Relaxed structures: InGaAl3O8

In InGaAl3O8, every In atom was replaced by B or Tl. Each began in the structure of InGaAl3O8, and the atoms and the lattice relaxed within its symmetry.

GaBAl3O8 (Cm), relaxed in PBEsol (VASP):
{"group": "Cm", "cell": {"a": 9.885, "b": 5.569, "c": 4.798, "beta": 109.45}, "sites": [["Al", "2a", 0.4943, 0.5, 0.9994], ["Al", "4b", 0.4978, 0.2433, 0.5001], ["B", "2a", 0.3766, 0, 0.9144], ["Ga", "2a", 0.1838, 0.5, 0.1241], ["O", "2a", 0.0816, 0, 0.7284], ["O", "2a", 0.1094, 0.5, 0.7154], ["O", "2a", 0.382, 0.5, 0.2551], ["O", "2a", 0.3912, 0, 0.2183], ["O", "4b", 0.1077, 0.2328, 0.249], ["O", "4b", 0.385, 0.2173, 0.7733]]}

TlGaAl3O8 (Cm), relaxed in PBEsol (VASP):
{"group": "Cm", "cell": {"a": 10.343, "b": 5.804, "c": 4.988, "beta": 112.92}, "sites": [["Al", "2a", 0.0057, 0, 0.0098], ["Al", "4b", 0.0012, 0.2578, 0.499], ["Ga", "2a", 0.1887, 0.5, 0.1597], ["O", "2a", 0.0985, 0, 0.7379], ["O", "2a", 0.1073, 0.5, 0.7498], ["O", "2a", 0.3881, 0.5, 0.2398], ["O", "2a", 0.3905, 0, 0.2985], ["O", "4b", 0.1064, 0.2409, 0.2617], ["O", "4b", 0.3969, 0.2932, 0.7268], ["Tl", "2a", 0.3123, 0, 0.8295]]}
